Relaxed structures: Hf2Ti2VN5

The amount of P in Hf2Ti2VN5 was varied, by putting it in place of one N atom (next to 6 Hf) in cells of 30 and 10 atoms. In each cell the atoms and the lattice relaxed.

Hf2Ti2VN5 (R-3m), relaxed in PBEsol (our DFT code):
{"group": "R-3m", "cell": {"a": 3.05, "c": 37.159}, "sites": [["Hf", "6c", 0, 0, 0.2971], ["N", "3a", 0, 0, 0], ["N", "6c", 0, 0, 0.1972], ["N", "6c", 0, 0, 0.4057], ["Ti", "6c", 0, 0, 0.1051], ["V", "3b", 0, 0, 0.5]]}

Hf2Ti2VN5 (R-3m), relaxed in AM05 (VASP):
{"group": "R-3m", "cell": {"a": 3.047, "c": 37.085}, "sites": [["Hf", "6c", 0, 0, 0.2972], ["N", "3a", 0, 0, 0], ["N", "6c", 0, 0, 0.1972], ["N", "6c", 0, 0, 0.4052], ["Ti", "6c", 0, 0, 0.1049], ["V", "3b", 0, 0, 0.5]]}

P substituting for N (next to 6 Hf) in Hf2Ti2VN5 (R-3m), 6.67% P, spin-polarized, relaxed in PBEsol (our DFT code):
{"group": "C2/m", "cell": {"a": 5.346, "b": 9.26, "c": 12.682, "beta": 98.12}, "sites": [["Hf", "4i", 0.1831, 0.5, 0.117], ["Hf", "8j", 0.2169, 0.1778, 0.1171], ["N", "4g", 0, 0.3334, 0], ["N", "4i", 0.0994, 0.5, 0.7763], ["N", "4i", 0.196, 0, 0.5895], ["N", "8j", 0.0885, 0.163, 0.7763], ["N", "8j", 0.1968, 0.3334, 0.5895], ["P", "2a", 0, 0, 0], ["Ti", "4i", 0.106, 0, 0.3162], ["Ti", "8j", 0.1066, 0.3335, 0.3202], ["V", "2d", 0, 0.5, 0.5], ["V", "4h", 0, 0.1684, 0.5]]}

P substituting for N (next to 6 Hf) in Hf2Ti2VN5 (R-3m), 20% P, relaxed in PBEsol (our DFT code):
10
Lattice="-3.0966 0 0 1.5483 -2.6818 0 1.5483 0.8939 13.2423" pbc="T T T"
P 0 0 0
Hf 0 -1.788 1.851
N -1.548 -0.894 3.154
Ti 0 0 4.33
N 0 -1.788 5.5
V 1.548 -0.894 6.621
N 0 0 7.743
Ti 0 -1.788 8.912
N 1.548 -0.894 10.088
Hf 0 0 11.391

P substituting for N (next to 6 Hf) in Hf2Ti2VN5 (R-3m), 20% P, relaxed in AM05 (VASP):
10
Lattice="-3.0956 0 0 1.5478 -2.6809 0 1.5478 0.8936 13.2172" pbc="T T T"
P 0 0 0
Hf 0 -1.787 1.848
N -1.548 -0.894 3.134
Ti 0 0 4.315
N 0 -1.787 5.487
V 1.548 -0.894 6.609
N 0 0 7.73
Ti 0 -1.787 8.902
N 1.548 -0.894 10.084
Hf 0 0 11.37
